Relaxed structures: PtNiGeSi

A uniaxial stress strained PtNiGeSi along [010]. Positive strain is tensile. Indices refer to the conventional cell of the ordered crystal (P21/m). The atoms and the rest of the lattice relaxed, so that the only stress is the imposed one.

PtNiGeSi (P21/m), relaxed in r2SCAN (our DFT code):
{"group": "P2_1/m", "cell": {"a": 5.328, "b": 3.545, "c": 6.038, "beta": 90.07}, "sites": [["Ge", "2e", 0.2861, 0.75, 0.9177], ["Ni", "2e", 0.0003, 0.25, 0.7853], ["Pt", "2e", 0.4962, 0.75, 0.3088], ["Si", "2e", 0.17, 0.25, 0.4201]]}

PtNiGeSi (P21/m), relaxed in AM05 (SIESTA):
{"group": "P2_1/m", "cell": {"a": 5.317, "b": 3.538, "c": 5.984, "beta": 90.14}, "sites": [["Ge", "2e", 0.2895, 0.75, 0.9161], ["Ni", "2e", 0.0035, 0.25, 0.7901], ["Pt", "2e", 0.4921, 0.75, 0.3132], ["Si", "2e", 0.1657, 0.25, 0.4174]]}

PtNiGeSi (P21/m), -1.5% uniaxial strain along [010], relaxed in r2SCAN (our DFT code):
{"group": "P2_1/m", "cell": {"a": 5.358, "b": 3.491, "c": 6.068, "beta": 90.11}, "sites": [["Ge", "2e", 0.2865, 0.75, 0.9205], ["Ni", "2e", 0.0003, 0.25, 0.7862], ["Pt", "2e", 0.4961, 0.75, 0.3088], ["Si", "2e", 0.1697, 0.25, 0.4226]]}

PtNiGeSi (P21/m), -1.5% uniaxial strain along [010], relaxed in PBEsol (our DFT code):
{"group": "P2_1/m", "cell": {"a": 5.344, "b": 3.484, "c": 6.025, "beta": 90.15}, "sites": [["Ge", "2e", 0.2882, 0.75, 0.9197], ["Ni", "2e", 0.0021, 0.25, 0.7893], ["Pt", "2e", 0.4943, 0.75, 0.3108], ["Si", "2e", 0.1687, 0.25, 0.4204]]}

PtNiGeSi (P21/m), -1.5% uniaxial strain along [010], relaxed in AM05 (SIESTA):
{"group": "P2_1/m", "cell": {"a": 5.347, "b": 3.485, "c": 6.02, "beta": 90.2}, "sites": [["Ge", "2e", 0.2892, 0.75, 0.9192], ["Ni", "2e", 0.0034, 0.25, 0.7906], ["Pt", "2e", 0.4922, 0.75, 0.3128], ["Si", "2e", 0.1658, 0.25, 0.4201]]}

PtNiGeSi (P21/m), +1.5% uniaxial strain along [010], relaxed in r2SCAN (our DFT code):
{"group": "P2_1/m", "cell": {"a": 5.293, "b": 3.597, "c": 6.015, "beta": 90.03}, "sites": [["Ge", "2e", 0.2854, 0.75, 0.9151], ["Ni", "2e", 0.0005, 0.25, 0.784], ["Pt", "2e", 0.4963, 0.75, 0.3087], ["Si", "2e", 0.1701, 0.25, 0.4178]]}

PtNiGeSi (P21/m), +1.5% uniaxial strain along [010], relaxed in PBEsol (our DFT code):
{"group": "P2_1/m", "cell": {"a": 5.279, "b": 3.59, "c": 5.967, "beta": 90.07}, "sites": [["Ge", "2e", 0.2877, 0.75, 0.9142], ["Ni", "2e", 0.0026, 0.25, 0.7875], ["Pt", "2e", 0.4943, 0.75, 0.311], ["Si", "2e", 0.1687, 0.25, 0.4152]]}

PtNiGeSi (P21/m), +1.5% uniaxial strain along [010], relaxed in AM05 (SIESTA):
{"group": "P2_1/m", "cell": {"a": 5.287, "b": 3.591, "c": 5.945, "beta": 90.11}, "sites": [["Ge", "2e", 0.2896, 0.75, 0.913], ["Ni", "2e", 0.0038, 0.25, 0.7899], ["Pt", "2e", 0.4918, 0.75, 0.3134], ["Si", "2e", 0.1654, 0.25, 0.4147]]}

PtNiGeSi (P21/m), +3% uniaxial strain along [010], relaxed in r2SCAN (our DFT code):
{"group": "P2_1/m", "cell": {"a": 5.258, "b": 3.65, "c": 5.995, "beta": 90.01}, "sites": [["Ge", "2e", 0.2844, 0.75, 0.9124], ["Ni", "2e", 0.0007, 0.25, 0.7825], ["Pt", "2e", 0.4963, 0.75, 0.3084], ["Si", "2e", 0.1704, 0.25, 0.4155]]}

PtNiGeSi (P21/m), +3% uniaxial strain along [010], relaxed in PBEsol (our DFT code):
{"group": "P2_1/m", "cell": {"a": 5.245, "b": 3.643, "c": 5.943, "beta": 90.04}, "sites": [["Ge", "2e", 0.287, 0.75, 0.9114], ["Ni", "2e", 0.0029, 0.25, 0.7862], ["Pt", "2e", 0.4943, 0.75, 0.311], ["Si", "2e", 0.1688, 0.25, 0.4128]]}

PtNiGeSi (P21/m), +3% uniaxial strain along [010], relaxed in AM05 (SIESTA):
{"group": "P2_1/m", "cell": {"a": 5.259, "b": 3.644, "c": 5.909, "beta": 90.07}, "sites": [["Ge", "2e", 0.2895, 0.75, 0.9098], ["Ni", "2e", 0.0043, 0.25, 0.7893], ["Pt", "2e", 0.4915, 0.75, 0.3137], ["Si", "2e", 0.1653, 0.25, 0.4118]]}

PtNiGeSi (P21/m), +3% uniaxial strain along [010], other dimensions held, relaxed in r2SCAN (our DFT code):
{"group": "P2_1/m", "cell": {"a": 5.33, "b": 3.65, "c": 6.038, "beta": 90.07}, "sites": [["Ge", "2e", 0.2844, 0.75, 0.9134], ["Ni", "2e", 0.0012, 0.75, 0.2185], ["Pt", "2e", 0.4976, 0.75, 0.3081], ["Si", "2e", 0.1724, 0.25, 0.417]]}

PtNiGeSi (P21/m), +3% uniaxial strain along [010], other dimensions held, relaxed in PBEsol (our DFT code):
{"group": "P2_1/m", "cell": {"a": 5.314, "b": 3.643, "c": 5.994, "beta": 90.11}, "sites": [["Ge", "2e", 0.2865, 0.75, 0.9126], ["Ni", "2e", 0.001, 0.25, 0.785], ["Pt", "2e", 0.4955, 0.75, 0.3105], ["Si", "2e", 0.1711, 0.25, 0.4144]]}

PtNiGeSi (P21/m), +3% uniaxial strain along [010], other dimensions held, relaxed in AM05 (SIESTA):
{"group": "P2_1/m", "cell": {"a": 5.316, "b": 3.644, "c": 5.983, "beta": 90.15}, "sites": [["Ge", "2e", 0.2883, 0.75, 0.9113], ["Ni", "2e", 0.0027, 0.25, 0.787], ["Pt", "2e", 0.4929, 0.75, 0.3129], ["Si", "2e", 0.1679, 0.25, 0.4137]]}
